Relaxed structures: MgZnO2

Films of MgZnO2 with (11-20) faces were cut to different thicknesses. Each has the bulk's composition, and bare surfaces. The in-plane lattice was held at the bulk's, and all atoms relaxed.

The (11-20) surface of MgZnO2 (P-6m2), 3.5 Å film, relaxed in r2SCAN (VASP):
8
Lattice="4.2757 0 0 0 6.0131 0 0 0 14.7375" pbc="T T F"
O 0 5.025 6.314
Mg 2.138 5.112 6.473
O 2.138 1.011 6.671
Zn 0 0.878 6.847
Zn 0 3.885 7.89
O 2.138 4.018 8.066
Mg 2.138 2.106 8.264
O 0 2.018 8.424

The (11-20) surface of MgZnO2 (P-6m2), 3.5 Å film, relaxed in PBEsol (VASP):
8
Lattice="4.2811 0 0 0 6.019 0 0 0 14.7375" pbc="T T F"
O 0 5.029 6.317
Mg 2.141 5.116 6.482
O 2.141 1.017 6.654
Zn 0 0.877 6.847
Zn 0 3.886 7.891
O 2.141 4.026 8.084
Mg 2.141 2.106 8.256
O 0 2.019 8.421

The (11-20) surface of MgZnO2 (P-6m2), 5.2 Å film, relaxed in r2SCAN (VASP):
12
Lattice="4.2757 0 0 0 6.0131 0 0 0 16.4751" pbc="T T F"
O 0 4.975 6.446
O 2.138 1 6.546
Zn 0 0.903 6.633
Mg 2.138 5.064 6.553
Mg 2.138 2.044 8.238
O 0 2.052 8.238
O 2.138 4.035 8.238
Zn 0 4.062 8.238
Zn 0 0.903 9.842
O 2.138 1 9.929
Mg 2.138 5.064 9.922
O 0 4.975 10.029

The (11-20) surface of MgZnO2 (P-6m2), 5.2 Å film, relaxed in PBEsol (VASP):
12
Lattice="4.2811 0 0 0 6.019 0 0 0 16.4751" pbc="T T F"
O 0 4.976 6.44
O 2.141 1.005 6.537
Zn 0 0.894 6.644
Mg 2.141 5.071 6.551
Mg 2.141 2.044 8.238
O 0 2.061 8.238
O 2.141 4.038 8.238
Zn 0 4.078 8.238
Zn 0 0.894 9.831
O 2.141 1.005 9.938
Mg 2.141 5.071 9.924
O 0 4.976 10.035

The (11-20) surface of MgZnO2 (P-6m2), 7.0 Å film, relaxed in r2SCAN (VASP):
16
Lattice="4.2757 0 0 0 6.0131 0 0 0 18.2126" pbc="T T F"
O 0 4.967 6.388
Mg 2.138 5.055 6.513
O 2.138 0.982 6.604
Zn 0 0.876 6.71
Zn 0 4.047 8.154
O 2.138 4.039 8.203
O 0 2.043 8.295
Mg 2.138 2.043 8.267
O 0 5.05 9.917
Mg 2.138 5.05 9.946
O 2.138 1.032 10.01
Zn 0 1.04 10.059
Zn 0 3.883 11.502
O 2.138 3.989 11.609
Mg 2.138 2.048 11.699
O 0 1.961 11.825

The (11-20) surface of MgZnO2 (P-6m2), 7.0 Å film, relaxed in PBEsol (VASP):
16
Lattice="4.2811 0 0 0 6.019 0 0 0 18.2126" pbc="T T F"
O 0 4.973 6.381
Mg 2.141 5.064 6.509
O 2.141 0.989 6.598
Zn 0 0.87 6.726
Zn 0 4.05 8.146
O 2.141 4.041 8.197
O 0 2.046 8.301
Mg 2.141 2.043 8.27
O 0 5.055 9.911
Mg 2.141 5.053 9.943
O 2.141 1.031 10.015
Zn 0 1.04 10.066
Zn 0 3.88 11.486
O 2.141 3.998 11.614
Mg 2.141 2.055 11.704
O 0 1.964 11.831
